Computed properties of CuPtInPb (F-43m)

CuPtInPb was derived from LiPtInPb (F-43m; itself made from LiPtIn2 by substitution) by replacing Li by Cu.

The geometry is from PBEsol (Quantum ESPRESSO, 50 Ry cutoff) under symmetry constraints. Values from the machine-learned potential PET-OMat-S follow a separate relaxation.

Computing times, on virtual CPUs of a shared server
Method | k-points | One run
PBEsol (Quantum ESPRESSO) | 10×10×10 | 1.7 min on 2 CPUs
SCAN (VASP) | 10×10×10 | not given
PET-OMat-S | n/a | under 1 s on 1 CPU
One run is the wall time to compute the 4-atom cell from scratch, at fixed geometry with those k-points, plus any analysis of its bands, orbitals and charges, which differs between methods.

A machine-learned potential finds that this structure, once disturbed, distorts and gains at least 166 meV per atom. The density of states is a broadened average over interpolated bands, and can be 20% or more from the value at the Fermi level itself. The Fermi velocity is from interpolated bands, which at times puts it 10 to 20% too low.

data_CuPtInPb
_symmetry_space_group_name_H-M 'F-43m'
_symmetry_Int_Tables_number 216
_cell_length_a 6.683
_cell_length_b 6.683
_cell_length_c 6.683
_cell_angle_alpha 90
_cell_angle_beta 90
_cell_angle_gamma 90
loop_
_atom_site_label
_atom_site_fract_x
_atom_site_fract_y
_atom_site_fract_z
Cu1 0 0 0
In1 0.25 0.25 0.25
Pt1 0 0 0.5
Pb1 0.25 0.25 0.75

Method | Formation energy (eV/atom) | Volume per atom (Å³) | Density of states at E_F (states/eV per atom) | Mean Fermi velocity (10⁵ m/s)
PBEsol | 0.058 | 18.66 | 0.54 | 7.6
PET-OMat-S | 0.017 | 19.66 | n/a | n/a

It has no band gap in PBEsol.

At 0 K, PET-OMat-S finds almost no stiffness against one strain. In PBEsol it is unstable against its elements.